Relaxed structures from a DFT study of C on N's site in AlN (P63mc)

They can include metastable forms and reference structures, such as a clean host or a free molecule. Learned potentials proposed many of the starting structures, and made any amorphous part.

A periodic cell (Al32CN31, charge -1), relaxed in r2SCAN:
64
Lattice="7.7677 2.6908 -4.9791 -1.5535 8.0724 -4.9791 7.7677 2.6908 4.9791" pbc="T T T"
N 4.639 9.845 -8.05
N 7.795 9.841 -8.05
Al 3.102 8.965 -7.458
Al 6.217 8.984 -7.468
N 4.664 6.278 -5.557
N 7.766 6.29 -5.603
N 3.106 8.962 -5.559
N 6.217 8.973 -5.566
N 9.331 8.963 -5.56
N 10.887 11.658 -5.56
Al 4.668 4.478 -4.973
Al 7.767 4.487 -4.957
Al 0.005 7.19 -4.968
Al 3.112 7.175 -4.965
Al 6.225 7.175 -4.973
Al 9.308 7.167 -4.968
Al 4.658 9.861 -4.969
Al 7.775 9.861 -4.971
Al 10.879 9.866 -4.973
Al 12.431 12.575 -4.968
N 1.559 4.48 -3.074
N 4.629 4.477 -3.073
N 10.911 4.477 -3.071
N 3.118 7.17 -3.066
N 6.206 7.21 -3.073
N 9.33 7.208 -3.071
N 12.415 7.185 -3.072
N 4.668 9.867 -3.074
N 7.77 9.865 -3.073
N 10.874 9.869 -3.072
N 13.969 9.875 -3.072
C 7.769 4.486 -3.045
Al 3.099 3.582 -2.478
Al 6.21 3.584 -2.477
Al 9.331 3.584 -2.477
Al 1.567 6.266 -2.48
Al 4.68 6.269 -2.49
Al 7.77 6.287 -2.477
Al 10.863 6.272 -2.489
Al 3.126 8.966 -2.48
Al 6.217 8.982 -2.477
Al 9.325 8.979 -2.479
Al 12.426 8.972 -2.479
N 1.563 0.893 -0.622
N 3.098 3.582 -0.576
N 6.181 3.571 -0.556
N 9.353 3.571 -0.557
N 4.665 6.277 -0.585
N 7.768 6.317 -0.556
N 10.874 6.277 -0.587
N 13.972 6.277 -0.623
N 6.216 8.983 -0.576
N 9.329 8.977 -0.579
Al 7.766 4.487 -0.07
Al 3.098 1.786 0.011
Al 4.649 4.483 0.011
Al 10.885 4.484 0.007
Al 6.211 7.189 0.011
Al 9.326 7.183 0.009
N 7.764 4.489 1.862
N 10.879 4.486 1.905
Al 6.214 3.596 2.467
Al 9.314 3.594 2.468
Al 7.763 6.277 2.467

A periodic cell (Al32CN31, charge +1, atomic moments summing to 1.2 μB), relaxed in r2SCAN:
64
Lattice="7.7677 2.6908 -4.9791 -1.5535 8.0724 -4.9791 7.7677 2.6908 4.9791" pbc="T T T"
N 7.79 9.832 -8.058
N 4.666 9.879 -8.054
Al 3.103 8.961 -7.459
Al 6.225 8.973 -7.461
N 4.66 6.281 -5.563
N 7.765 6.288 -5.559
N 3.118 8.969 -5.568
N 6.219 8.976 -5.567
N 9.327 8.964 -5.563
N 10.883 11.66 -5.563
Al 7.777 4.48 -5.115
Al 4.645 4.494 -4.979
Al 3.108 7.177 -4.972
Al 6.2 7.187 -4.979
Al 9.327 7.177 -4.977
Al 4.667 9.86 -4.974
Al 7.774 9.854 -4.97
Al 10.875 9.868 -4.976
Al 12.431 12.553 -4.977
N 1.544 4.475 -3.076
N 4.613 4.498 -3.08
N 10.919 4.486 -3.079
N 3.103 7.18 -3.074
N 6.181 7.211 -3.08
N 9.315 7.167 -3.075
N 12.424 7.181 -3.071
N 4.667 9.881 -3.076
N 7.774 9.865 -3.071
N 10.878 9.866 -3.078
N 13.977 9.87 -3.07
C 7.817 4.456 -3.024
Al 9.448 3.518 -2.465
Al 3.083 3.58 -2.481
Al 6.084 3.571 -2.452
Al 1.57 6.26 -2.483
Al 4.645 6.289 -2.484
Al 10.879 6.271 -2.482
Al 7.721 6.402 -2.452
Al 3.134 8.968 -2.483
Al 6.211 8.996 -2.481
Al 9.328 8.979 -2.48
Al 12.427 8.972 -2.48
N 1.573 0.888 -0.59
N 3.106 3.586 -0.582
N 6.211 3.596 -0.575
N 9.336 3.581 -0.57
N 4.66 6.281 -0.587
N 7.761 6.279 -0.575
N 10.873 6.274 -0.588
N 13.974 6.278 -0.581
N 6.217 8.973 -0.583
N 9.328 8.963 -0.589
Al 3.126 1.795 0.004
Al 4.646 4.499 0.014
Al 7.777 4.48 0.006
Al 10.891 4.488 0.009
Al 6.196 7.183 0.014
Al 9.331 7.176 0.006
Al 7.777 9.853 0.004
N 7.769 4.486 1.915
N 10.881 4.483 1.908
Al 6.206 3.593 2.479
Al 9.333 3.583 2.475
Al 7.76 6.286 2.479

A periodic cell (Al32CN31, charge +3), relaxed in r2SCAN:
64
Lattice="7.7677 2.6908 -4.9791 -1.5535 8.0724 -4.9791 7.7677 2.6908 4.9791" pbc="T T T"
N 7.74 9.873 -8.08
N 4.614 9.784 -7.923
Al 6.214 8.944 -7.438
N 7.81 6.394 -5.645
N 6.242 8.954 -5.562
N 9.347 9.014 -5.582
N 4.691 6.246 -5.537
N 3.116 8.94 -5.547
N 10.925 11.723 -5.544
Al 8.029 4.63 -5.4
Al 3.108 7.158 -4.961
Al 6.23 7.171 -4.988
Al 9.342 7.236 -4.983
Al 4.677 9.756 -4.993
Al 7.778 9.851 -4.988
Al 10.882 9.905 -4.962
N 6.545 3.785 -4.76
Al 4.612 4.536 -4.806
Al 12.456 12.499 -4.811
C 7.228 4.183 -3.606
N 1.534 4.504 -3.118
N 10.895 4.5 -3.071
N 3.102 7.2 -3.068
N 6.201 7.156 -3.086
N 9.335 7.16 -3.083
N 12.409 7.192 -3.085
N 4.675 9.846 -3.087
N 7.771 9.84 -3.099
N 10.872 9.837 -3.07
N 13.964 9.87 -3.1
N 4.549 4.492 -2.939
Al 9.484 3.504 -2.476
Al 3.016 3.567 -2.462
Al 1.57 6.282 -2.497
Al 10.898 6.285 -2.465
Al 7.767 6.434 -2.485
Al 3.139 8.978 -2.462
Al 6.217 8.987 -2.475
Al 9.331 8.967 -2.485
Al 12.432 8.966 -2.467
Al 4.625 6.3 -2.45
Al 10.827 11.592 -2.448
Al 5.959 3.451 -2.295
N 1.68 0.869 -0.662
N 3.079 3.578 -0.573
N 9.326 3.607 -0.626
N 4.657 6.317 -0.576
N 7.777 6.269 -0.634
N 10.938 6.293 -0.57
N 6.21 9.009 -0.575
N 9.331 8.959 -0.596
N 6.202 3.582 -0.4
Al 3.163 1.794 0.011
Al 7.829 4.52 -0.018
Al 10.912 4.51 0.008
Al 4.567 4.552 -0.012
Al 6.202 7.193 -0.003
Al 9.353 7.188 -0.016
Al 7.792 9.866 -0.022
Al 6.21 3.589 1.851
N 7.805 4.504 1.942
N 10.882 4.48 1.886
Al 9.384 3.539 2.433
Al 7.756 6.356 2.429

A periodic cell (Al32CN31, charge +3, atomic moments summing to 1.1 μB), relaxed in r2SCAN:
64
Lattice="7.7677 2.6908 -4.9791 -1.5535 8.0724 -4.9791 7.7677 2.6908 4.9791" pbc="T T T"
N 7.755 9.843 -8.071
N 4.626 9.804 -7.903
Al 6.222 8.944 -7.434
N 7.794 6.377 -5.654
N 6.243 8.953 -5.561
N 9.352 8.999 -5.575
N 4.691 6.263 -5.54
N 3.099 8.948 -5.544
N 10.95 11.739 -5.535
Al 3.102 7.161 -4.962
Al 6.231 7.173 -4.974
Al 9.327 7.208 -4.978
Al 4.672 9.737 -4.989
Al 7.785 9.846 -4.997
Al 10.883 9.911 -4.959
Al 4.653 4.564 -4.794
Al 12.499 12.52 -4.797
N 6.622 3.825 -4.634
C 7.384 4.272 -3.536
N 1.551 4.504 -3.129
N 10.86 4.488 -3.061
N 9.309 7.13 -3.078
N 3.1 7.201 -3.068
N 6.186 7.181 -3.076
N 12.392 7.196 -3.094
N 4.664 9.841 -3.088
N 7.772 9.827 -3.111
N 10.863 9.838 -3.068
N 13.951 9.875 -3.11
N 4.578 4.496 -2.921
Al -0.013 3.728 -2.56
Al 9.388 3.509 -2.509
Al 3.028 3.568 -2.465
Al 1.574 6.285 -2.493
Al 10.885 6.276 -2.464
Al 7.726 6.351 -2.517
Al 9.323 8.94 -2.492
Al 3.118 8.98 -2.459
Al 6.215 8.983 -2.475
Al 12.422 8.969 -2.467
Al 4.626 6.319 -2.447
Al 10.833 11.595 -2.445
Al 5.97 3.455 -2.278
Al 0.16 1.884 -0.754
N 1.652 0.865 -0.667
N 3.076 3.574 -0.579
N 9.324 3.608 -0.613
N 4.655 6.325 -0.577
N 7.779 6.257 -0.622
N 10.972 6.305 -0.565
N 6.221 9.007 -0.577
N 9.332 8.957 -0.604
N 6.212 3.591 -0.371
Al 3.128 1.794 0.018
Al 7.843 4.523 0.001
Al 10.924 4.514 -0.006
Al 4.544 4.566 -0.018
Al 6.205 7.196 -0.015
Al 9.364 7.187 -0.032
Al 7.797 9.861 -0.012
Al 6.174 3.575 1.807
N 10.891 4.483 1.876
N 7.779 4.489 2.083
Al 9.437 3.5 2.427

A periodic cell (Al32CN31, atomic moments summing to 0.6 μB), relaxed in r2SCAN:
64
Lattice="7.7677 2.6908 -4.9791 -1.5535 8.0724 -4.9791 7.7677 2.6908 4.9791" pbc="T T T"
N 4.639 9.834 -8.055
N 7.794 9.836 -8.052
Al 6.218 8.978 -7.469
N 4.662 6.279 -5.563
N 7.766 6.289 -5.569
N 3.108 8.965 -5.562
N 6.218 8.975 -5.568
N 9.328 8.967 -5.565
N 10.882 11.658 -5.565
Al 4.651 4.487 -4.974
Al 7.754 4.495 -5.006
Al 0.004 7.174 -4.966
Al 3.11 7.176 -4.968
Al 6.209 7.185 -4.974
Al 9.324 7.18 -4.97
Al 4.661 9.862 -4.977
Al 7.774 9.859 -4.972
Al 10.878 9.866 -4.977
Al 12.428 12.555 -4.97
N 1.548 4.475 -3.076
N 4.621 4.48 -3.077
N 10.916 4.48 -3.073
N 3.116 7.172 -3.071
N 6.2 7.215 -3.077
N 9.34 7.213 -3.076
N 12.426 7.179 -3.074
N 4.668 9.879 -3.075
N 7.772 9.874 -3.067
N 10.878 9.866 -3.077
N 13.979 9.869 -3.074
C 7.775 4.482 -2.992
Al 3.091 3.58 -2.481
Al 6.16 3.552 -2.498
Al 9.382 3.555 -2.477
Al 1.57 6.263 -2.484
Al 4.672 6.274 -2.489
Al 7.773 6.347 -2.499
Al 10.871 6.274 -2.489
Al 3.13 8.965 -2.484
Al 6.214 8.99 -2.481
Al 9.332 8.986 -2.482
Al 12.428 8.971 -2.486
Al 10.867 11.646 -2.482
N 1.55 0.9 -0.579
N 3.103 3.584 -0.58
N 6.203 3.583 -0.579
N 9.341 3.578 -0.563
N 4.665 6.278 -0.587
N 7.768 6.293 -0.58
N 10.873 6.275 -0.588
N 13.974 6.278 -0.589
N 6.217 8.977 -0.58
N 9.327 8.974 -0.583
Al 3.112 1.794 0.013
Al 4.654 4.488 0.004
Al 7.77 4.485 -0.031
Al 10.886 4.485 0.007
Al 6.209 7.182 0.004
Al 9.327 7.18 0.002
N 7.763 4.489 1.892
N 10.871 4.48 1.912
Al 6.211 3.594 2.479
Al 9.315 3.593 2.483
Al 7.762 6.281 2.479

A periodic cell (Al32CN31, charge +2, atomic moments summing to 0.6 μB), relaxed in r2SCAN:
64
Lattice="7.7677 2.6908 -4.9791 -1.5535 8.0724 -4.9791 7.7677 2.6908 4.9791" pbc="T T T"
N 7.75 9.849 -8.083
N 4.619 9.777 -7.899
Al 6.221 8.935 -7.443
N 7.805 6.384 -5.644
N 6.248 8.953 -5.565
N 9.351 9.013 -5.58
N 4.689 6.255 -5.541
N 3.105 8.936 -5.548
N 10.946 11.741 -5.535
Al 8.001 4.614 -5.331
Al 3.106 7.152 -4.963
Al 6.227 7.174 -4.981
Al 9.338 7.231 -4.98
Al 4.673 9.752 -5.008
Al 7.781 9.866 -5.001
Al 10.889 9.917 -4.962
Al 4.685 4.537 -4.79
Al 12.493 12.558 -4.794
N 6.542 3.778 -4.671
C 7.4 4.275 -3.439
N 1.535 4.5 -3.122
N 10.866 4.492 -3.068
N 9.312 7.143 -3.084
N 3.097 7.202 -3.068
N 6.188 7.177 -3.085
N 12.399 7.191 -3.101
N 4.664 9.842 -3.096
N 7.766 9.847 -3.107
N 10.863 9.833 -3.07
N 13.965 9.858 -3.103
N 4.556 4.499 -2.915
Al 9.352 3.535 -2.545
Al 3.024 3.568 -2.47
Al 1.563 6.285 -2.5
Al 4.625 6.311 -2.451
Al 7.73 6.318 -2.542
Al 10.887 6.281 -2.467
Al 9.315 8.949 -2.494
Al 3.117 8.985 -2.459
Al 6.213 8.983 -2.478
Al 12.427 8.961 -2.47
Al 10.826 11.594 -2.452
Al 6.014 3.477 -2.326
N 1.665 0.869 -0.662
N 3.071 3.572 -0.578
N 9.325 3.611 -0.646
N 4.659 6.324 -0.576
N 7.779 6.263 -0.649
N 10.967 6.304 -0.566
N 6.215 9.005 -0.577
N 9.332 8.955 -0.604
N 6.196 3.579 -0.391
Al 3.152 1.79 0.016
Al 7.832 4.521 -0.029
Al 10.912 4.511 -0.009
Al 4.56 4.553 -0.034
Al 6.214 7.193 -0.014
Al 9.357 7.18 -0.03
Al 7.793 9.857 -0.021
Al 6.202 3.586 1.813
N 7.798 4.499 1.93
N 10.878 4.479 1.878
Al 9.374 3.544 2.436
Al 7.759 6.342 2.432

A periodic cell (Al32CN31, charge +5), relaxed in r2SCAN:
64
Lattice="7.7677 2.6908 -4.9791 -1.5535 8.0724 -4.9791 7.7677 2.6908 4.9791" pbc="T T T"
N 4.642 9.854 -8.053
N 7.727 9.852 -8.047
Al 6.181 8.953 -7.432
N 7.729 6.287 -5.592
N 3.092 8.954 -5.551
N 10.824 11.665 -5.57
Al 7.75 4.474 -5.51
N 4.635 6.274 -5.547
N 9.29 8.942 -5.526
N 6.189 8.962 -5.546
Al 9.306 7.136 -5.15
Al 3.096 7.162 -4.951
Al 6.179 7.17 -4.983
Al 4.649 9.834 -4.954
Al 10.842 9.854 -4.975
Al 12.403 12.555 -4.976
Al 4.673 4.514 -4.93
Al 7.733 9.809 -4.938
N 1.52 4.496 -3.055
N 4.636 4.504 -3.055
N 10.628 4.654 -3.091
C 9.377 5.258 -3.121
N 9.316 6.628 -3.14
N 3.05 7.183 -3.062
N 6.17 7.168 -3.077
N 12.457 7.223 -3.086
N 7.733 9.829 -3.061
N 10.863 9.848 -3.074
N 4.608 9.867 -3.072
N 13.945 9.891 -3.065
Al 3.056 3.595 -2.513
Al 1.529 6.267 -2.462
Al 4.611 6.286 -2.456
Al 6.164 8.978 -2.46
Al 12.436 9 -2.455
Al 10.868 11.631 -2.481
Al 3.173 8.904 -2.438
Al 9.307 9.229 -2.383
Al 5.878 3.405 -2.346
Al 9.344 3.401 -2.307
Al 11.067 6.407 -2.326
Al 7.626 6.454 -2.315
N 1.554 0.864 -0.622
N 3.114 3.587 -0.618
N 6.203 3.589 -0.563
N 4.627 6.293 -0.58
N 13.941 6.267 -0.584
N 9.291 8.946 -0.581
N 6.176 8.969 -0.581
N 9.29 3.572 -0.501
N 7.732 6.268 -0.522
N 10.872 6.291 -0.522
Al 3.096 1.791 -0.201
Al 4.627 4.524 0.008
Al 6.142 7.199 0.046
Al 7.715 9.852 0.014
Al 7.734 4.477 0.072
Al 10.868 4.488 0.051
Al 9.306 7.18 0.051
N 10.874 4.477 1.935
N 7.745 4.483 1.992
Al 9.322 3.567 2.436
Al 7.717 6.328 2.45
Al 6.174 3.568 2.473

A periodic cell (Al32CN31, charge +4, atomic moments summing to 0.6 μB), relaxed in r2SCAN:
64
Lattice="7.7677 2.6908 -4.9791 -1.5535 8.0724 -4.9791 7.7677 2.6908 4.9791" pbc="T T T"
N 7.718 9.872 -8.052
N 4.628 9.835 -8.047
Al 6.179 8.95 -7.432
N 7.732 6.308 -5.604
N 10.835 11.674 -5.567
N 4.635 6.277 -5.546
N 3.09 8.959 -5.543
N 6.183 8.968 -5.544
N 9.293 8.963 -5.545
Al 7.837 4.52 -5.25
Al 9.307 7.159 -5.112
Al 3.086 7.162 -4.965
Al 6.182 7.173 -4.985
Al 10.846 9.858 -4.975
Al 12.418 12.558 -4.967
Al 4.677 4.511 -4.938
Al 4.643 9.841 -4.945
Al 7.733 9.818 -4.947
C 9.242 5.313 -3.32
N 9.312 6.794 -3.153
N 1.517 4.495 -3.06
N 4.625 4.499 -3.059
N 10.589 4.657 -3.146
N 3.051 7.189 -3.068
N 6.174 7.155 -3.073
N 12.451 7.192 -3.057
N 7.738 9.814 -3.069
N 10.85 9.823 -3.074
N 4.613 9.881 -3.053
N 13.948 9.879 -3.063
Al 3.048 3.585 -2.503
Al 1.522 6.27 -2.47
Al 4.61 6.28 -2.456
Al 6.17 8.97 -2.464
Al 12.43 8.984 -2.456
Al 10.844 11.607 -2.469
Al 11.01 6.362 -2.351
Al 3.167 8.916 -2.439
Al 9.299 9.097 -2.425
Al 5.861 3.391 -2.347
Al 9.381 3.446 -2.33
Al 7.657 6.435 -2.331
N 1.568 0.847 -0.635
N 3.11 3.592 -0.618
N 6.2 3.587 -0.57
N 4.63 6.284 -0.574
N 9.295 8.933 -0.589
N 6.183 8.96 -0.58
N 9.296 3.577 -0.522
N 7.737 6.267 -0.531
N 10.88 6.281 -0.529
N 14.007 6.298 -0.521
Al 3.087 1.796 -0.136
Al 4.626 4.511 0.025
Al 6.152 7.19 0.045
Al 9.312 7.171 0.047
Al 7.73 9.846 -0.002
Al 7.737 4.475 0.054
Al 10.868 4.487 0.054
N 7.757 4.477 1.939
N 10.867 4.469 1.931
Al 6.217 3.594 2.523
Al 9.311 3.558 2.452
Al 7.724 6.295 2.457

A periodic cell (Al78CN77, charge -1), relaxed in r2SCAN:
156
Lattice="10.8748 2.6908 4.9791 6.2141 5.3816 -9.9581 -1.5535 8.0724 9.9581" pbc="T T T"
Al 7.771 6.28 -7.454
N 10.883 6.277 -5.561
N 4.626 6.262 -5.531
N 7.797 6.263 -5.531
Al 4.652 4.482 -4.97
Al 6.211 7.179 -5.043
Al 9.325 7.175 -4.972
Al 12.432 7.179 -4.975
N 4.657 4.478 -3.069
N 7.763 4.481 -3.07
N 6.21 7.179 -3.102
N 9.322 7.181 -3.069
N 12.421 7.175 -3.074
N 15.511 7.151 -3.071
N 7.768 9.873 -3.07
N 10.863 9.87 -3.077
N 13.945 9.861 -3.072
Al 3.103 3.585 -2.482
Al 6.21 3.586 -2.485
Al 4.664 6.282 -2.503
Al 7.756 6.285 -2.506
Al 10.87 6.282 -2.488
Al 13.974 6.274 -2.485
Al 6.211 8.967 -2.502
Al 9.316 8.974 -2.486
Al 12.415 8.972 -2.485
Al 15.531 8.97 -2.475
N 1.565 0.891 -0.615
N 3.101 3.585 -0.584
N 6.211 3.586 -0.586
N 4.658 6.279 -0.593
N 7.762 6.281 -0.599
N 10.87 6.278 -0.591
N 13.973 6.273 -0.586
N 6.211 8.973 -0.592
N 9.319 8.971 -0.587
N 12.416 8.968 -0.584
N 4.661 11.669 -0.583
N 7.769 11.662 -0.586
N 10.875 11.66 -0.586
N 13.982 11.661 -0.582
Al 3.097 1.788 0.014
Al 4.654 4.484 0.001
Al 7.763 4.489 -0.004
Al 10.872 4.486 0
Al 3.106 7.178 -0.001
Al 6.211 7.178 -0.006
Al 9.315 7.176 -0.005
Al 12.424 7.175 0.002
Al 4.661 9.876 0.003
Al 7.765 9.869 0.001
Al 10.87 9.866 0.006
Al 13.973 9.865 0.01
Al 6.216 12.571 0.015
Al 9.321 12.559 0.005
Al 12.43 12.557 0.003
C -0.001 1.795 1.936
N 3.143 1.788 1.909
N 1.563 4.521 1.907
N 4.658 4.488 1.902
N 7.763 4.491 1.892
N 10.875 4.485 1.891
N 3.113 7.187 1.9
N 6.213 7.178 1.897
N 9.316 7.175 1.892
N 12.431 7.178 1.897
N 4.662 9.872 1.903
N 7.771 9.858 1.902
N 10.873 9.864 1.905
N 13.974 9.871 1.911
N 6.239 12.533 1.91
N 9.329 12.554 1.906
N 12.428 12.558 1.904
N 15.527 12.564 1.912
Al 3.093 3.583 2.488
Al 6.213 3.591 2.491
Al 9.318 3.59 2.486
Al 1.557 6.291 2.492
Al 4.659 6.28 2.491
Al 7.767 6.279 2.493
Al 10.874 6.28 2.485
Al 3.109 8.978 2.489
Al 6.213 8.972 2.492
Al 9.321 8.963 2.492
Al 12.427 8.968 2.496
Al 4.661 11.679 2.489
Al 7.775 11.652 2.495
Al 10.877 11.658 2.494
Al 13.98 11.662 2.497
Al 9.333 14.351 2.496
Al 12.434 14.354 2.495
N -0.002 3.627 4.427
N 3.104 3.59 4.395
N 6.21 3.59 4.39
N 9.307 3.584 4.363
N 1.556 6.293 4.394
N 4.66 6.282 4.392
N 7.768 6.278 4.392
N 10.873 6.293 4.362
N 3.108 8.975 4.39
N 6.214 8.969 4.393
N 9.32 8.968 4.39
N 12.428 8.971 4.393
N 4.659 11.663 4.396
N 7.774 11.654 4.397
N 10.877 11.659 4.393
N 13.981 11.666 4.396
N 12.429 14.352 4.392
Al 1.552 4.496 4.986
Al 4.657 4.485 4.98
Al 7.775 4.48 4.991
Al 10.874 4.486 5.011
Al 3.108 7.182 4.982
Al 6.218 7.173 4.984
Al 9.33 7.168 4.992
Al 12.416 7.17 4.992
Al 1.551 9.867 4.98
Al 4.661 9.871 4.98
Al 7.77 9.864 4.984
Al 10.874 9.864 4.982
Al 6.218 12.555 4.986
Al 9.323 12.557 4.982
Al 12.428 12.561 4.984
Al 13.982 15.263 4.993
N -0.001 7.172 6.876
N 3.106 7.179 6.881
N 6.213 7.176 6.883
N 9.307 7.21 6.886
N 1.555 9.867 6.875
N 4.66 9.866 6.881
N 7.761 9.874 6.883
N 10.871 9.874 6.882
N 9.316 12.56 6.883
N 12.421 12.552 6.883
Al 1.552 6.282 7.475
Al 4.66 6.281 7.471
Al 7.78 6.272 7.469
Al 10.873 6.284 7.483
Al 0.001 8.968 7.467
Al 3.105 8.972 7.474
Al 6.213 8.968 7.47
Al 9.316 8.978 7.473
Al 7.761 11.663 7.471
Al 10.87 11.662 7.469
N 3.11 8.97 9.371
N 6.215 8.97 9.37
N 9.317 8.981 9.372
N 7.764 11.663 9.368
N 10.872 11.663 9.367
Al 9.319 7.185 9.968
Al 4.661 9.865 9.963
Al 7.767 9.87 9.961
Al 10.873 9.87 9.96
N 4.672 9.868 11.861
N 7.768 9.867 11.855
Al 9.32 8.975 12.456

A periodic cell (Al78CN77, charge +1, atomic moments summing to 1.2 μB), relaxed in r2SCAN:
156
Lattice="10.8748 2.6908 4.9791 6.2141 5.3816 -9.9581 -1.5535 8.0724 9.9581" pbc="T T T"
Al 7.894 6.202 -7.448
N 4.651 6.284 -5.556
N 7.782 6.27 -5.556
N 10.882 6.276 -5.558
Al 4.664 4.474 -4.964
Al 6.223 7.171 -4.977
Al 9.336 7.177 -4.962
Al 12.431 7.176 -4.967
N 4.657 4.488 -3.071
N 7.765 4.487 -3.067
N 6.212 7.177 -3.081
N 9.321 7.174 -3.067
N 12.424 7.178 -3.066
N 15.536 7.191 -3.072
N 7.761 9.863 -3.075
N 10.855 9.869 -3.075
N 13.93 9.883 -3.078
Al 3.107 3.588 -2.481
Al 6.212 3.589 -2.479
Al 4.661 6.281 -2.481
Al 7.764 6.28 -2.481
Al 10.871 6.276 -2.472
Al 13.97 6.273 -2.477
Al 6.21 8.969 -2.481
Al 9.312 8.968 -2.479
Al 12.389 8.97 -2.478
Al 15.398 8.952 -2.449
N 1.575 0.884 -0.594
N 3.106 3.586 -0.58
N 6.21 3.588 -0.581
N 4.66 6.28 -0.584
N 7.763 6.281 -0.582
N 10.876 6.279 -0.571
N 13.984 6.281 -0.581
N 6.211 8.968 -0.584
N 9.32 8.967 -0.582
N 12.424 8.973 -0.58
N 4.662 11.661 -0.578
N 7.773 11.652 -0.587
N 10.873 11.659 -0.583
N 13.974 11.665 -0.582
Al 3.128 1.793 0.003
Al 1.561 4.489 0.001
Al 4.661 4.488 0.009
Al 7.761 4.489 0.007
Al 10.875 4.484 0.012
Al 3.109 7.176 0.008
Al 6.211 7.177 0.012
Al 9.317 7.176 0.006
Al 12.429 7.179 0.009
Al 4.661 9.863 0.011
Al 7.767 9.86 0.008
Al 10.868 9.869 0.012
Al 13.963 9.881 0.022
Al 6.226 12.537 0.004
Al 9.323 12.554 0.007
Al 12.418 12.562 0.011
N 3.154 1.788 1.901
N 1.54 4.476 1.905
N 4.653 4.483 1.908
N 7.762 4.486 1.91
N 10.876 4.482 1.926
N 3.105 7.175 1.907
N 6.21 7.175 1.91
N 9.32 7.173 1.909
N 12.428 7.177 1.911
N 4.66 9.871 1.909
N 7.774 9.853 1.906
N 10.876 9.863 1.911
N 13.98 9.869 1.912
N 6.243 12.516 1.9
N 9.331 12.55 1.908
N 12.43 12.557 1.911
N 15.532 12.559 1.912
C 0.05 1.767 1.952
Al 3.109 3.578 2.499
Al 6.208 3.586 2.495
Al 9.309 3.584 2.476
Al 1.554 6.293 2.498
Al 4.658 6.278 2.497
Al 7.762 6.281 2.495
Al 10.873 6.288 2.476
Al 3.109 8.971 2.497
Al 6.214 8.969 2.496
Al 9.324 8.966 2.498
Al 12.428 8.971 2.502
Al 7.793 11.633 2.501
Al 4.671 11.66 2.502
Al 10.881 11.655 2.502
Al 13.98 11.662 2.505
Al 9.356 14.34 2.502
Al 12.434 14.349 2.501
N -0.011 3.593 4.4
N 3.103 3.583 4.394
N 6.209 3.586 4.395
N 9.311 3.587 4.399
N 1.553 6.275 4.393
N 4.657 6.278 4.394
N 7.761 6.281 4.397
N 10.871 6.287 4.399
N 3.108 8.969 4.395
N 6.214 8.972 4.395
N 9.321 8.971 4.397
N 12.428 8.968 4.402
N 4.662 11.664 4.397
N 7.773 11.658 4.399
N 10.877 11.659 4.402
N 13.982 11.661 4.401
N 12.431 14.351 4.403
Al 10.887 4.477 4.826
Al 1.563 4.487 4.992
Al 4.655 4.487 4.984
Al 7.747 4.495 4.98
Al 3.108 7.176 4.986
Al 6.204 7.181 4.986
Al 9.302 7.186 4.981
Al 1.559 9.865 4.985
Al 4.661 9.865 4.986
Al 7.765 9.866 4.989
Al 10.873 9.867 4.989
Al 6.22 12.543 4.997
Al 9.325 12.555 4.993
Al 12.428 12.555 4.991
Al 13.984 15.239 4.982
N 0.002 7.17 6.884
N 3.101 7.177 6.883
N 6.198 7.184 6.885
N 9.28 7.213 6.88
N 1.558 9.869 6.885
N 4.657 9.872 6.885
N 7.756 9.881 6.888
N 10.871 9.869 6.891
N 9.32 12.558 6.892
N 12.428 12.56 6.891
Al 1.556 6.275 7.474
Al 4.65 6.281 7.475
Al 7.738 6.296 7.48
Al 10.819 6.407 7.508
Al 0.016 8.96 7.451
Al 3.111 8.969 7.473
Al 6.206 8.977 7.475
Al 9.302 9.003 7.48
Al 7.764 11.669 7.484
Al 10.873 11.665 7.483
N 3.114 8.965 9.371
N 6.213 8.971 9.375
N 9.316 8.972 9.378
N 7.765 11.664 9.387
N 10.876 11.659 9.385
Al 9.299 7.184 9.98
Al 4.663 9.867 9.966
Al 7.761 9.868 9.968
Al 10.875 9.861 9.964
N 4.675 9.865 11.866
N 7.77 9.866 11.87
Al 9.324 8.971 12.458
